Relaxed structures: CuBS2

The amount of Zn in CuBS2 was varied, by putting it in place of one Cu atom in cells of 64, 40 and 16 atoms. In each cell the atoms and the lattice relaxed.

CuBS2 (I-42d), relaxed in r2SCAN+D4 (our DFT code):
{"group": "I-42d", "cell": {"a": 4.969, "c": 9.01}, "sites": [["B", "4b", 0, 0, 0.5], ["Cu", "4a", 0, 0, 0], ["S", "8d", 0.1974, 0.25, 0.625]]}

Zn substituting for Cu in CuBS2 (I-42d), 6.25% Zn, relaxed in r2SCAN (our DFT code):
{"group": "I-4", "cell": {"a": 9.982, "c": 18.116}, "sites": [["B", "2c", 0, 0.5, 0.25], ["B", "2d", 0, 0.5, 0.75], ["B", "4e", 0, 0, 0.2506], ["B", "8g", 0, 0.7501, 0.6251], ["B", "8g", 0.0025, 0.7488, 0.1265], ["B", "8g", 0.2476, 0.2488, 0.4985], ["Cu", "2b", 0, 0, 0.5], ["Cu", "4f", 0, 0.5, 0.0001], ["Cu", "8g", 0.0006, 0.2516, 0.8745], ["Cu", "8g", 0.0011, 0.7503, 0.3748], ["Cu", "8g", 0.2495, 0.7501, 0.75], ["S", "8g", 0.0982, 0.3747, 0.6876], ["S", "8g", 0.0983, 0.3748, 0.1878], ["S", "8g", 0.0987, 0.8752, 0.6873], ["S", "8g", 0.0992, 0.8754, 0.1877], ["S", "8g", 0.1247, 0.1516, 0.5623], ["S", "8g", 0.1248, 0.6516, 0.5625], ["S", "8g", 0.1251, 0.6506, 0.063], ["S", "8g", 0.1275, 0.1538, 0.0639], ["Zn", "2a", 0, 0, 0]]}

Zn substituting for Cu in CuBS2 (I-42d), 6.25% Zn, relaxed in PBEsol (our DFT code):
{"group": "I-4", "cell": {"a": 9.887, "c": 18.072}, "sites": [["B", "2c", 0, 0.5, 0.25], ["B", "2d", 0, 0.5, 0.75], ["B", "4e", 0, 0, 0.2505], ["B", "8g", 0, 0.7501, 0.6251], ["B", "8g", 0.0023, 0.7487, 0.1263], ["B", "8g", 0.2477, 0.2486, 0.4986], ["Cu", "2b", 0, 0, 0.5], ["Cu", "4f", 0, 0.5, 0], ["Cu", "8g", 0.0006, 0.2513, 0.8746], ["Cu", "8g", 0.001, 0.7504, 0.3748], ["Cu", "8g", 0.2497, 0.7501, 0.7501], ["S", "8g", 0.0991, 0.3748, 0.6876], ["S", "8g", 0.0993, 0.375, 0.1878], ["S", "8g", 0.0995, 0.8752, 0.6874], ["S", "8g", 0.0999, 0.8754, 0.1877], ["S", "8g", 0.1246, 0.1506, 0.5624], ["S", "8g", 0.1247, 0.6507, 0.5625], ["S", "8g", 0.1251, 0.6497, 0.0629], ["S", "8g", 0.128, 0.1537, 0.0641], ["Zn", "2a", 0, 0, 0]]}

Zn substituting for Cu in CuBS2 (I-42d), 6.25% Zn, relaxed in r2SCAN+D4 (our DFT code):
{"group": "I-4", "cell": {"a": 9.946, "c": 18.046}, "sites": [["B", "2c", 0, 0.5, 0.25], ["B", "2d", 0, 0.5, 0.75], ["B", "4e", 0, 0, 0.2505], ["B", "8g", 0.0001, 0.7501, 0.6251], ["B", "8g", 0.0025, 0.7488, 0.1264], ["B", "8g", 0.2476, 0.2488, 0.4986], ["Cu", "2b", 0, 0, 0.5], ["Cu", "4f", 0, 0.5, 0], ["Cu", "8g", 0.0005, 0.2515, 0.8746], ["Cu", "8g", 0.0011, 0.7504, 0.3748], ["Cu", "8g", 0.2496, 0.7501, 0.7501], ["S", "8g", 0.0984, 0.3748, 0.6876], ["S", "8g", 0.0985, 0.3749, 0.1878], ["S", "8g", 0.0988, 0.8752, 0.6873], ["S", "8g", 0.0993, 0.8754, 0.1877], ["S", "8g", 0.1247, 0.1514, 0.5623], ["S", "8g", 0.1248, 0.6514, 0.5625], ["S", "8g", 0.125, 0.6504, 0.0629], ["S", "8g", 0.1275, 0.1537, 0.0639], ["Zn", "2a", 0, 0, 0]]}

Zn substituting for Cu in CuBS2 (I-42d), 10% Zn, relaxed in r2SCAN (our DFT code):
{"group": "I-4", "cell": {"a": 11.186, "c": 9.032}, "sites": [["B", "2b", 0, 0, 0.5], ["B", "2c", 0, 0.5, 0.25], ["B", "8g", 0.1013, 0.1982, 0.7472], ["B", "8g", 0.1024, 0.6998, 0.0028], ["Cu", "2a", 0, 0, 0], ["Cu", "8g", 0.0992, 0.7009, 0.4999], ["Cu", "8g", 0.1, 0.1995, 0.2497], ["S", "8g", 0.0286, 0.8608, 0.6249], ["S", "8g", 0.0404, 0.3258, 0.8777], ["S", "8g", 0.0603, 0.3709, 0.3744], ["S", "8g", 0.0713, 0.8393, 0.1254], ["S", "8g", 0.2293, 0.2603, 0.6243], ["Zn", "2d", 0, 0.5, 0.75]]}

Zn substituting for Cu in CuBS2 (I-42d), 10% Zn, relaxed in PBEsol (our DFT code):
{"group": "I-4", "cell": {"a": 11.08, "c": 9.009}, "sites": [["B", "2b", 0, 0, 0.5], ["B", "2d", 0, 0.5, 0.75], ["B", "8g", 0.101, 0.6981, 0.9972], ["B", "8g", 0.1022, 0.2001, 0.2525], ["Cu", "2c", 0, 0.5, 0.25], ["Cu", "8g", 0.0992, 0.2007, 0.7499], ["Cu", "8g", 0.1001, 0.6998, 0.4998], ["S", "8g", 0.0295, 0.3605, 0.8749], ["S", "8g", 0.0408, 0.8258, 0.128], ["S", "8g", 0.06, 0.8703, 0.6246], ["S", "8g", 0.0704, 0.3398, 0.3755], ["S", "8g", 0.23, 0.76, 0.8745], ["Zn", "2a", 0, 0, 0]]}

Zn substituting for Cu in CuBS2 (I-42d), 10% Zn, relaxed in r2SCAN+D4 (our DFT code):
{"group": "I-4", "cell": {"a": 11.146, "c": 8.997}, "sites": [["B", "2b", 0, 0, 0.5], ["B", "2d", 0, 0.5, 0.75], ["B", "8g", 0.1012, 0.6982, 0.9972], ["B", "8g", 0.1024, 0.1999, 0.2527], ["Cu", "2c", 0, 0.5, 0.25], ["Cu", "8g", 0.0993, 0.2009, 0.7499], ["Cu", "8g", 0.1001, 0.6996, 0.4997], ["S", "8g", 0.0287, 0.3608, 0.8749], ["S", "8g", 0.0404, 0.8259, 0.1277], ["S", "8g", 0.0602, 0.8707, 0.6245], ["S", "8g", 0.0712, 0.3394, 0.3754], ["S", "8g", 0.2294, 0.7603, 0.8744], ["Zn", "2a", 0, 0, 0]]}

Zn substituting for Cu in CuBS2 (I-42d), 25% Zn, relaxed in r2SCAN (our DFT code) (doubtful):
16
Lattice="-2.5163 2.5153 -4.513 -2.5163 2.5153 4.513 5.0203 5.0184 0" pbc="T T T"
Cu 2.507 5.021 -2.244
B -0.009 7.537 -2.214
S -1.236 3.487 -1.115
S 1.25 6.551 -1.124
Cu 0.004 5.03 0.003
Cu 5.01 5.013 0.003
B -2.485 7.516 0
B 2.467 7.558 0
S -3.521 3.779 1.123
S 1.55 3.784 1.107
S -1.518 6.276 1.123
S 3.464 6.259 1.107
B -2.519 5.028 2.217
Zn -0.003 2.512 2.252
S -1.286 4.053 3.398
S 1.248 6.007 3.389

Zn substituting for Cu in CuBS2 (I-42d), 25% Zn, relaxed in PBEsol (our DFT code):
16
Lattice="-2.5003 2.4974 -4.4767 -2.5003 2.4974 4.4767 4.9857 4.98 0" pbc="T T T"
Cu 2.489 4.984 -2.228
B -0.011 7.481 -2.199
S -1.226 3.461 -1.099
S 1.24 6.492 -1.118
Cu -0.005 4.996 0.003
B -2.475 7.468 0.001
B 2.453 7.494 0.001
Cu -0.018 9.967 0.003
S -3.503 3.749 1.116
S 1.533 3.763 1.092
S -1.505 6.233 1.116
S 3.445 6.204 1.092
Zn -0.004 2.494 2.235
B -2.504 4.991 2.202
S -1.282 4.023 3.378
S 1.238 5.973 3.359

Zn substituting for Cu in CuBS2 (I-42d), 25% Zn, relaxed in LDA (GPAW):
16
Lattice="-2.477 2.478 -4.4466 -2.477 2.478 4.4466 4.9349 4.9368 0" pbc="T T T"
Cu 2.454 7.408 -4.443
Cu 2.463 4.942 -2.211
B -0.014 7.42 -2.183
S -1.218 3.44 -1.097
S 1.225 6.435 -1.11
Cu -0.006 4.953 0.004
B -2.457 7.405 0
B 2.428 7.434 0
S -3.473 3.72 1.109
S 1.511 3.728 1.087
S -1.491 6.183 1.109
S 3.414 6.155 1.087
Zn -0.005 2.473 2.221
B -2.482 4.951 2.189
S -1.269 3.984 3.35
S 1.223 5.926 3.336

Zn substituting for Cu in CuBS2 (I-42d), 25% Zn, relaxed in r2SCAN+D4 (our DFT code):
16
Lattice="-2.5122 2.5157 -4.4719 -2.5122 2.5157 4.4719 5.0048 5.0118 0" pbc="T T T"
Cu 2.485 7.521 -4.467
Cu 2.497 5.017 -2.219
B -0.015 7.532 -2.193
S -1.238 3.49 -1.106
S 1.241 6.546 -1.115
Cu -0.002 5.028 0.004
B -2.488 7.508 -0.003
B 2.459 7.556 -0.003
S -3.514 3.779 1.116
S 1.543 3.781 1.094
S -1.52 6.274 1.116
S 3.452 6.252 1.094
Zn -0.005 2.511 2.231
B -2.517 5.026 2.201
S -1.284 4.047 3.366
S 1.241 6.003 3.357
